Relaxed structures: K3PtH5

In K3PtH5, one Pt atom in 4 was replaced by Ag or In. All runs used one cell of 36 atoms, in which the atoms and the lattice relaxed.

K3PtH5 (P4/mbm), relaxed in PBEsol (GPAW):
{"group": "P4/mbm", "cell": {"a": 7.292, "c": 5.663}, "sites": [["H", "2b", 0, 0, 0.5], ["H", "8k", 0.1143, 0.3857, 0.2032], ["K", "2a", 0, 0, 0], ["K", "4h", 0.1834, 0.6834, 0.5], ["Pt", "2d", 0, 0.5, 0]]}

Ag substituting for Pt in K3PtH5 (P4/mbm), 1 in 4, spin-polarized, relaxed in PBEsol (GPAW):
{"group": "Immm", "cell": {"a": 10.172, "b": 10.437, "c": 11.515}, "sites": [["Ag", "2d", 0, 0.5, 0], ["H", "8k", 0.25, 0.25, 0.25], ["H", "8l", 0, 0.3807, 0.1083], ["H", "8l", 0, 0.3868, 0.4001], ["H", "8m", 0.1154, 0, 0.1004], ["H", "8m", 0.1163, 0, 0.4003], ["K", "8l", 0, 0.1806, 0.2537], ["K", "8m", 0.1814, 0.5, 0.2522], ["K", "8n", 0.2473, 0.2401, 0], ["Pt", "2a", 0, 0, 0], ["Pt", "2b", 0, 0.5, 0.5], ["Pt", "2c", 0, 0, 0.5]]}

In substituting for Pt in K3PtH5 (P4/mbm), 1 in 4, spin-polarized, relaxed in PBEsol (GPAW):
36
Lattice="7.5359 0.1172 5.6343 0.1087 7.567 5.6454 -0.1165 -7.5574 5.6332" pbc="T T T"
H 2.918 -0.762 4.481
H 4.575 0.905 4.482
H 0.857 2.947 4.487
H -0.046 -5.214 4.618
K 7.2 -0.089 5.602
Pt 3.753 0.064 5.645
K 0.303 0.215 5.604
K 3.908 -3.371 5.684
K 3.6 3.502 5.687
H 1.355 -3.782 6.682
H 2.924 -0.768 6.809
H 4.596 0.884 6.808
H 0.879 2.959 6.808
K 1.571 5.364 8.168
K 2.273 -6.067 8.295
H 7.532 0.196 8.381
H 3.769 -3.706 8.541
H 3.74 3.84 8.546
K 5.174 -1.313 8.621
K 2.35 1.429 8.635
K 1.495 -2.236 8.769
K 6.006 2.376 8.769
H 2.93 -0.751 10.13
H 4.654 0.823 10.138
H 6.758 4.753 10.128
H 7.443 -2.231 10.239
In 7.461 -3.659 11.28
Pt 3.759 0.067 11.285
Pt 7.578 3.906 11.285
H 6.026 -3.636 12.311
H 2.879 -0.703 12.434
H 4.574 0.898 12.439
H 6.747 4.732 12.449
K 6.053 2.333 13.804
K 5.105 -1.343 13.936
H 7.511 0.059 14.026
